Pt3ZnNi2 (C2/m)

This crystal was modelled from PtZn (P4/mmm) by replacing 66.7% of the Zn by Ni in an ordered pattern.

How was it computed?
PBE: plane-wave DFT (VASP), gave the structure
MACE-MPA-0: machine-learned potential, relaxed for itself

Computing times, on virtual CPUs of a shared server
Method | k-points | One run
PBE (VASP) | 9×9×7 | 3.1 min on 2 CPUs
MACE-MPA-0 | n/a | under 1 s on 1 CPU
One run is the wall time to compute the 6-atom cell from scratch, at fixed geometry with those k-points, plus any analysis of its bands, orbitals and charges, which differs between methods.

The density of states is a broadened average over interpolated bands, and can be 20% or more from the value at the Fermi level itself. Bulk Pt3ZnNi2 was computed with parallel spins. At its relaxed geometry under PBE, the lower of two antiparallel starts ends about 20 meV per magnetic atom higher, and no other order was tried.

Where are the atoms?
{"space_group": "C2/m (No. 12)", "abc_angstrom": [8.223, 3.895, 5.334], "angles": [90, 104.38, 90], "sites": [["Ni", "4i", 0.3303, 0, 0.6593], ["Zn", "2a", 0, 0, 0], ["Pt", "4i", 0.3329, 0, 0.1689], ["Pt", "2c", 0, 0, 0.5]]}

What does the calculation predict?
Property | PBE | MACE-MPA-0
Formation energy (eV/atom) | −0.235 | −0.244
Spin moment per atom (μB) | 0.29 | n/a
Volume per atom (Å³) | 13.79 | 13.75
Bulk modulus (GPa) | n/a | 201
Density of states within 0.4 eV of E_F (states/eV per atom) | 1.15 | n/a

It has no band gap in PBE, and the states at the Fermi level are mainly Ni d and Pt d.

What is known of its stability?
At 0 K, MACE-MPA-0 finds no imaginary vibration in a supercell of 48 atoms. Its PBE energy of mixing from PtZn and PtNi in the P4/mmm structure is +14 meV/atom.